Crystal record: Pt2Ni2Cu5Al (C2)

The starting structure is that of PtCu (R-3m), with 2/5 of the Pt replaced by Ni and 1/5 of the Pt replaced by Al in one ordered arrangement.

How was it computed?
Our DFT code relaxed the cell in r2SCAN, with our DFT code's soft PAW datasets, plane waves to 500 eV, Gaussian smearing of 0.1 eV. That geometry also served for the hybrid HSE06 (our DFT code). A copy was also relaxed with PBEsol (our DFT code).

Computing times, on virtual CPUs of a shared Intel Xeon server
Method | k-points | One run
r2SCAN (our DFT code) | 8×8×8 | 2.2 min on 4 CPUs
r2SCAN (VASP) | 8×8×8 | not given
PBEsol (our DFT code) | 8×8×8 | 2.5 min on 2 CPUs
r2SCAN+rVV10 (our DFT code) | 8×8×8 | 4.7 min on 1 CPU
HSE06 (our DFT code) | 8×8×8 | 3.2 min on 12 CPUs
HISS (our DFT code) | 8×8×8 | 3.4 min on 12 CPUs
One run is the wall time to compute the 10-atom cell from scratch, at fixed geometry with those k-points, plus any analysis of its bands, orbitals and charges, which differs between methods.

The properties listed below are for a state with no moment on Ni. HSE06 tends to make a metal's bands too wide and its moments too large, so a GGA is often nearer to measurement. The density of states is a broadened average over interpolated bands, and can be 20% or more from the value at the Fermi level itself.

Where are the atoms?
The crystal is monoclinic (C2). Its primitive cell in extended XYZ format, in Å:
10
Lattice="2.2274 -6.5321 0.006 2.2274 6.5321 0.006 -1.4743 0 4.2372" pbc="T T T"
Al 1.49 5.156 2.125
Ni 1.49 -2.636 2.125
Ni 1.49 2.675 2.125
Cu 2.227 6.522 0.006
Cu 2.227 -1.384 0.006
Cu 2.227 3.888 0.006
Cu 2.227 -3.85 0.006
Cu 2.227 1.358 0.006
Pt 1.49 -0.083 2.125
Pt 1.49 -5.114 2.125

What does the calculation predict?
Property | r2SCAN | HSE06 | PBEsol
Formation energy (eV/atom) | −0.210 | n/a | −0.206
Volume per atom (Å³) | 12.34 | n/a | 12.20
Bulk modulus (GPa) | n/a | n/a | 198
Density of states at E_F (states/eV per atom) | 0.52 | 0.34 | 0.55
Shear modulus (GPa) | n/a | n/a | 64

It has no band gap in r2SCAN, and the states at the Fermi level are mainly Ni d and Pt d. It has none in HSE06 or HISS either. The force field EAM disagrees on the bulk modulus, giving 139 GPa. The machine-learned potential SevenNet-l3i5 disagrees on the shear modulus, giving 46 GPa.

What is known of its stability?
At 0 K, PBEsol finds no imaginary vibration at the zone centre.